Relaxed structures: CdTe

In CdTe, one Te atom in 16 was replaced by Cl, I or Bi. All runs used one cell of 32 atoms, in which the atoms and the lattice relaxed.

Cl substituting for Te in CdTe (F-43m), 1 in 16, relaxed in r2SCAN (VASP):
{"group": "I-43m", "cell": {"a": 13.113}, "sites": [["Cd", "8c", 0.1243, 0.1243, 0.1243], ["Cd", "24g", 0.1231, 0.374, 0.374], ["Cl", "2a", 0, 0, 0], ["Te", "6b", 0, 0, 0.5], ["Te", "24g", 0.0018, 0.2484, 0.7516]]}

Cl substituting for Te in CdTe (F-43m), 1 in 16, relaxed in PBEsol (VASP):
{"group": "I-43m", "cell": {"a": 12.991}, "sites": [["Cd", "8c", 0.1263, 0.1263, 0.1263], ["Cd", "24g", 0.1227, 0.3738, 0.3738], ["Cl", "2a", 0, 0, 0], ["Te", "6b", 0, 0, 0.5], ["Te", "24g", 0.0024, 0.2484, 0.7516]]}

I substituting for Te in CdTe (F-43m), 1 in 16, relaxed in r2SCAN (VASP):
{"group": "I-43m", "cell": {"a": 13.19}, "sites": [["Cd", "8c", 0.1354, 0.1354, 0.1354], ["Cd", "24g", 0.1233, 0.3754, 0.3754], ["I", "2a", 0, 0, 0], ["Te", "6b", 0, 0, 0.5], ["Te", "24g", 0.0022, 0.2508, 0.7492]]}

I substituting for Te in CdTe (F-43m), 1 in 16, relaxed in PBEsol (VASP):
{"group": "I-43m", "cell": {"a": 13.055}, "sites": [["Cd", "8c", 0.1347, 0.1347, 0.1347], ["Cd", "24g", 0.1232, 0.3752, 0.3752], ["I", "2a", 0, 0, 0], ["Te", "6b", 0, 0, 0.5], ["Te", "24g", 0.0024, 0.2507, 0.7493]]}

Bi substituting for Te in CdTe (F-43m), 1 in 16, spin-polarized, relaxed in r2SCAN (VASP):
{"group": "I-43m", "cell": {"a": 13.13}, "sites": [["Bi", "2a", 0, 0, 0], ["Cd", "8c", 0.1251, 0.1251, 0.1251], ["Cd", "24g", 0.1245, 0.1245, 0.6256], ["Te", "6b", 0, 0, 0.5], ["Te", "24g", 0.0002, 0.2508, 0.2508]]}
